Ba8Ag2AsP (C2/m)

Ba8Ag2AsP was built from Ba4PtP (P2/m) by replacing Pt by Ag, then replacing 50% of the P by As in an ordered pattern.

The geometry is from r2SCAN (VASP, 520 eV cutoff) under symmetry constraints. Single-point runs followed with the hybrid HSE06 (VASP). Values from PBEsol (GPAW) follow a separate relaxation.

Computing times, on virtual CPUs of a shared Intel Xeon server
Method | k-points | One run
r2SCAN (VASP) | 4×4×4 | not given
r2SCAN (GPAW) | 4×4×4 | 6.9 min on 8 CPUs
PBEsol (GPAW) | 4×4×4 | 2.5 min on 8 CPUs
rSCAN (VASP) | 4×4×4 | not given
HSE06 (VASP) | 4×4×4 | not given
One run is the wall time to compute the 12-atom cell from scratch, at fixed geometry with those k-points, plus any analysis of its bands, orbitals and charges, which differs between methods. HSE06 (VASP) takes its exact exchange from every second k-point along each axis.

The formation energy's elemental references include orthorhombic P. HSE06 tends to make a metal's bands too wide and its moments too large, so a GGA is often nearer to measurement. The density of states is a broadened average over interpolated bands, and can be 20% or more from the value at the Fermi level itself.

The crystal is monoclinic (C2/m). Its primitive cell in fractional coordinates:
a, b, c = 9.235, 9.235, 9.537 Å; α, β, γ = 105.12°, 104.27°, 118.43°
As 0 0 0.5
P 0.5 0.5 0.5
Ba 0.5559 0.7789 0.3426
Ba 0.0636 0.2867 0.3426
Ba 0.4441 0.2211 0.6574
Ba 0.9364 0.7133 0.6574
Ba 0.0389 0.2772 0.8161
Ba 0.5384 0.7721 0.8105
Ba 0.4616 0.2279 0.1895
Ba 0.9611 0.7228 0.1839
Ag 0 0 0
Ag 0.5 0.5 0

Property | Method and value
Formation energy (eV/atom) | r2SCAN gives −0.559, PBEsol gives −0.417
Volume per atom (Å³) | r2SCAN gives 51.76, PBEsol gives 48.78
Density of states within 0.4 eV of E_F (states/eV per atom) | r2SCAN gives 0.94, HSE06 gives 0.76, PBEsol gives 1.09

It has no band gap in r2SCAN, and the states at the Fermi level are mainly Ba d and Ag p. It has none in HSE06 either. Local-orbital LDA in the program SIESTA has no result, as its relaxation didn't settle in 14 steps. r2SCAN-L in the program VASP has no result, as it failed a test of convergence.

At 0 K, the machine-learned potential PET-MAD-S 1.6 finds no imaginary vibration at the zone centre.